Relaxed structures: Zr3TaC4

In Zr3TaC4, every Zr atom was replaced by Nb or Hf. Each began in the structure of Zr3TaC4, and the atoms and the lattice relaxed within its symmetry.

Nb3TaC4 (R-3m), held on the lattice of Zr3TaC4, relaxed in PBE (VASP):
{"group": "R-3m", "cell": {"a": 3.283, "c": 32.255}, "sites": [["C", "6c", 0, 0, 0.1251], ["C", "6c", 0, 0, 0.3741], ["Nb", "3b", 0, 0, 0.5], ["Nb", "6c", 0, 0, 0.2498], ["Ta", "3a", 0, 0, 0]]}
